Relaxed structures: Ba2TiRuO6

One point defect at a time was put into Ba2TiRuO6: O vacancy (next to 1 Ru and 1 Ti); Ru vacancy; Ti-on-Ru antisite. The perfect cell has 40 atoms. Its lattice was held, and the atoms relaxed.

A neutral O vacancy (next to 1 Ru and 1 Ti) in Ba2TiRuO6 (P4/mmm), 40-atom cell, relaxed in r2SCAN:
{"group": "I4mm", "cell": {"a": 7.958, "c": 16.075}, "sites": [["Ba", "8c", 0.2453, 0.2453, 0.2461], ["Ba", "8c", 0.2463, 0.2463, 0.4963], ["O", "2a", 0, 0, 0.2607], ["O", "2a", 0, 0, 0.4979], ["O", "2a", 0, 0, 0.7482], ["O", "4b", 0, 0.5, 0.2507], ["O", "4b", 0, 0.5, 0.4945], ["O", "8d", 0, 0.244, 0.8757], ["O", "8d", 0, 0.247, 0.118], ["O", "8d", 0, 0.2494, 0.6232], ["O", "8d", 0, 0.2526, 0.3742], ["Ru", "2a", 0, 0, 0.1124], ["Ru", "2a", 0, 0, 0.6206], ["Ru", "4b", 0, 0.5, 0.121], ["Ti", "2a", 0, 0, 0.3721], ["Ti", "2a", 0, 0, 0.8589], ["Ti", "4b", 0, 0.5, 0.3733]]}

A neutral O vacancy (next to 1 Ru and 1 Ti) in Ba2TiRuO6 (P4/mmm), 40-atom cell, relaxed in PBEsol:
{"group": "I4mm", "cell": {"a": 7.907, "c": 15.941}, "sites": [["Ba", "8c", 0.2454, 0.2454, 0.2519], ["Ba", "8c", 0.2467, 0.2467, 0.0016], ["O", "2a", 0, 0, 0.0005], ["O", "2a", 0, 0, 0.2396], ["O", "2a", 0, 0, 0.7504], ["O", "4b", 0, 0.5, 0.0031], ["O", "4b", 0, 0.5, 0.2479], ["O", "8d", 0, 0.2445, 0.6221], ["O", "8d", 0, 0.2481, 0.3798], ["O", "8d", 0, 0.2497, 0.8745], ["O", "8d", 0, 0.252, 0.1242], ["Ru", "2a", 0, 0, 0.3838], ["Ru", "2a", 0, 0, 0.8773], ["Ru", "4b", 0, 0.5, 0.3769], ["Ti", "2a", 0, 0, 0.1258], ["Ti", "2a", 0, 0, 0.6384], ["Ti", "4b", 0, 0.5, 0.1248]]}

A neutral Ru vacancy in Ba2TiRuO6 (P4/mmm), 40-atom cell, relaxed in r2SCAN:
{"group": "I4/mmm", "cell": {"a": 7.958, "c": 16.075}, "sites": [["Ba", "16m", 0.2435, 0.2435, 0.3754], ["O", "4e", 0, 0, 0.1192], ["O", "4e", 0, 0, 0.36], ["O", "8g", 0, 0.5, 0.1254], ["O", "8i", 0, 0.2498, 0], ["O", "8j", 0, 0.2728, 0.5], ["O", "16n", 0, 0.2529, 0.246], ["Ru", "2a", 0, 0, 0], ["Ru", "4c", 0, 0.5, 0], ["Ti", "4d", 0, 0.5, 0.25], ["Ti", "4e", 0, 0, 0.2506]]}

A neutral Ru vacancy in Ba2TiRuO6 (P4/mmm), 40-atom cell, relaxed in PBEsol:
{"group": "I4/mmm", "cell": {"a": 7.907, "c": 15.941}, "sites": [["Ba", "16m", 0.2424, 0.2424, 0.1245], ["O", "4e", 0, 0, 0.1393], ["O", "4e", 0, 0, 0.3799], ["O", "8g", 0, 0.5, 0.125], ["O", "8i", 0, 0.2699, 0], ["O", "8j", 0, 0.2497, 0.5], ["O", "16n", 0, 0.2529, 0.2539], ["Ru", "2b", 0, 0, 0.5], ["Ru", "4c", 0, 0.5, 0], ["Ti", "4d", 0, 0.5, 0.25], ["Ti", "4e", 0, 0, 0.2502]]}

A neutral Ti-on-Ru antisite in Ba2TiRuO6 (P4/mmm), 40-atom cell, relaxed in r2SCAN:
{"group": "I4/mmm", "cell": {"a": 7.958, "c": 16.075}, "sites": [["Ba", "16m", 0.2493, 0.2493, 0.3739], ["O", "4e", 0, 0, 0.126], ["O", "4e", 0, 0, 0.3727], ["O", "8g", 0, 0.5, 0.1273], ["O", "8i", 0, 0.252, 0], ["O", "8j", 0, 0.2458, 0.5], ["O", "16n", 0, 0.2497, 0.2497], ["Ru", "2a", 0, 0, 0], ["Ru", "4c", 0, 0.5, 0], ["Ti", "2b", 0, 0, 0.5], ["Ti", "4d", 0, 0.5, 0.25], ["Ti", "4e", 0, 0, 0.2508]]}

A neutral Ti-on-Ru antisite in Ba2TiRuO6 (P4/mmm), 40-atom cell, relaxed in PBEsol:
{"group": "I4/mmm", "cell": {"a": 7.907, "c": 15.941}, "sites": [["Ba", "16m", 0.2492, 0.2492, 0.1261], ["O", "4e", 0, 0, 0.1272], ["O", "4e", 0, 0, 0.3743], ["O", "8g", 0, 0.5, 0.1267], ["O", "8i", 0, 0.2467, 0], ["O", "8j", 0, 0.2512, 0.5], ["O", "16n", 0, 0.2499, 0.2503], ["Ru", "2b", 0, 0, 0.5], ["Ru", "4c", 0, 0.5, 0], ["Ti", "2a", 0, 0, 0], ["Ti", "4d", 0, 0.5, 0.25], ["Ti", "4e", 0, 0, 0.2494]]}
